Relaxed structures: ReAg2Cl6

One point defect at a time was put into ReAg2Cl6: Ag vacancy; Re vacancy. The perfect cell has 36 atoms. Its lattice was held, and the atoms relaxed.

A neutral Ag vacancy in ReAg2Cl6 (R-3), 36-atom cell, spin-polarized, relaxed in rev-vdW-DF2 (VASP):
{"group": "R3", "cell": {"a": 13.018, "c": 16.745}, "sites": [["Ag", "3a", 0, 0, 0.7487], ["Ag", "9b", 0.0002, 0.4984, 0.2564], ["Ag", "9b", 0.1688, 0.8291, 0.0646], ["Cl", "9b", 0.0087, 0.8088, 0.7526], ["Cl", "9b", 0.0103, 0.312, 0.7532], ["Cl", "9b", 0.0294, 0.6715, 0.9151], ["Cl", "9b", 0.0295, 0.868, 0.4217], ["Cl", "9b", 0.0339, 0.1757, 0.9147], ["Cl", "9b", 0.1511, 0.4708, 0.9164], ["Cl", "9b", 0.1596, 0.0266, 0.5833], ["Cl", "9b", 0.1734, 0.1448, 0.0849], ["Re", "3a", 0, 0, 0.5011], ["Re", "9b", 0.1683, 0.8299, 0.8347]]}

A neutral Re vacancy in ReAg2Cl6 (R-3), 36-atom cell, spin-polarized, relaxed in rev-vdW-DF2 (VASP):
{"group": "R-3", "cell": {"a": 13.018, "c": 16.745}, "sites": [["Ag", "6c", 0, 0, 0.3274], ["Ag", "18f", 0.042, 0.5194, 0.2109], ["Cl", "18f", 0.0074, 0.6417, 0.5882], ["Cl", "18f", 0.0101, 0.1795, 0.9038], ["Cl", "18f", 0.0173, 0.8235, 0.7521], ["Cl", "18f", 0.0553, 0.8602, 0.4073], ["Re", "9d", 0, 0.5, 0.5]]}
